ScInAl2Sb4 (I4/mmm)

ScInAl2Sb4 was built from ScInAl2N4 (I4/mmm; itself made from ScN by substitution) by replacing N by Sb.

How was it computed?
r2SCAN: meta-GGA DFT (VASP), gave the structure
PBEsol: plane-wave DFT (VASP), relaxed for itself
PET-OMAD-S: machine-learned potential, relaxed for itself

Computing times, on virtual CPUs of a shared server
Method | k-points | One run
r2SCAN (VASP) | 10×10×10 | not given
r2SCAN (GPAW) | 10×10×10 | 26 min on 8 CPUs
PBEsol (VASP) | 10×10×10 | not given
LAK (VASP) | 10×10×10 | not given
PET-OMAD-S | n/a | under 1 s on 1 CPU
One run is the wall time to compute the 8-atom cell from scratch, at fixed geometry with those k-points, plus any analysis of its bands, orbitals and charges, which differs between methods.

A machine-learned potential finds that this structure, once disturbed, distorts and gains at least 32 meV per atom. The density of states is a broadened average over interpolated bands, and can be 20% or more from the value at the Fermi level itself.

Where are the atoms?
The crystal is tetragonal (I4/mmm). Its primitive cell in JSON:
{"lattice_angstrom": [[-2.9388, 2.9388, 5.9472], [2.9388, -2.9388, 5.9472], [2.9388, 2.9388, -5.9472]], "species": ["Sb", "Sb", "Sb", "Sb", "Al", "Al", "Sc", "In"], "fractional": [[0.2488, 0.2488, 0.0], [0.5, 0.0, 0.5], [0.7512, 0.7512, 0.0], [0.0, 0.5, 0.5], [0.25, 0.75, 0.5], [0.75, 0.25, 0.5], [0.0, 0.0, 0.0], [0.5, 0.5, 0.0]]}

What is known of its stability?
At 0 K, PET-OMAD-S finds it unstable, with imaginary vibration at the zone centre (down to 39i cm⁻¹).

What does the calculation predict?
Formation energy (eV/atom): r2SCAN gives −0.167, PBEsol gives −0.123, PET-OMAD-S gives −0.133
Volume per atom (Å³): r2SCAN gives 25.68, PBEsol gives 25.05, PET-OMAD-S gives 24.95
Density of states at E_F (states/eV per atom): r2SCAN gives 0.51, PBEsol gives 0.54

It has no band gap in r2SCAN, and the states at the Fermi level are mainly Sb p.